PdAuSn (I4mm)

PdAuSn was modelled from AgAuSn (I4mm) by replacing Ag by Pd.

Our DFT code relaxed the cell in PBEsol, with our DFT code's soft PAW datasets, plane waves to 420 eV, Gaussian smearing of 0.1 eV. A copy was also relaxed with the hybrid HSE06 (our DFT code).

Computing times, on virtual CPUs of a shared AMD EPYC server
Method | k-points | One run
PBEsol (our DFT code) | 10×10×10 | 22 s on 1 CPU
r2SCAN (our DFT code) | 10×10×10 | 36 s on 1 CPU
OFR2 (VASP) | 10×10×10 | not given
HSE06 (our DFT code) | 8×8×8 | 75 s on 2 CPUs
HISS (our DFT code) | 8×8×8 | 74 s on 2 CPUs
One run is the wall time to compute the 3-atom cell from scratch, at fixed geometry with those k-points, plus any analysis of its bands, orbitals and charges, which differs between methods.

The plasma energy is the unscreened one, from the bands' slopes on the Fermi surface, which was sampled on a fine grid of its own, and not on the k-mesh. It is not the plasmon's energy, which is shifted by transitions between bands. Among metals that have been measured, Drude fits to optical data mostly come within 10% of such values for simple and noble metals. They are up to about 40% lower for transition metals and their compounds, and lower still for strongly correlated ones. The mean over directions is a root mean square. Spin-orbit coupling can matter with Au: in tests on metals with 5d elements, it lowered the plasma energy by 5% typically and 17% at most. The resistivity is only the part that phonons cause in a perfect, ordered crystal, by the Boltzmann equation with harmonic phonons and no thermal expansion. In tests, half of 74 compounds measured 1.1 to 2 times r2SCAN's value, or 1.2 to 2.1 times PBEsol's, in part from their defects. A quarter measured more, carbides often several times as much, and a few about a third less than was computed. Spin-orbit coupling is left out, and can matter with Au: in tests with Ta, W, Re, Ir and Pt, leaving it out put the resistivity 4 to 36% low. The mean over directions is the inverse of the mean conductivity, and is near a polycrystal's value. HSE06 tends to make a metal's bands too wide and its moments too large, so a GGA is often nearer to measurement.

The crystal is tetragonal (I4mm). Its primitive cell in POSCAR format:
PdAuSn
1.0
0 -3.5577 0
-3.5577 0 0
1.7788 -1.7788 -4.2188
Pd Sn Au
1 1 1
Direct
0.0013 0.9987 0.9973
0.6671 0.3329 0.6658
0.3388 0.6612 0.3224

At 0 K, PBEsol finds no imaginary vibration in a supercell of 192 atoms, though r2SCAN in our DFT code finds an imaginary vibration in a supercell of 192 atoms, which may only come from too few k-points.

Method | Formation energy (eV/atom) | Volume per atom (Å³) | Resistivity from phonons at 300 K (mean over directions), in μΩ cm | Drude plasma energy (mean over directions), in eV
PBEsol | −0.320 | 17.80 | 13.8 | 7.01
HSE06 | −0.372 | 18.14 | n/a | n/a

It has no band gap in PBEsol. It has none in HSE06 or HISS either. Local-orbital optB88-vdW in the program CP2K disagrees on the formation energy, giving −0.153 eV/atom.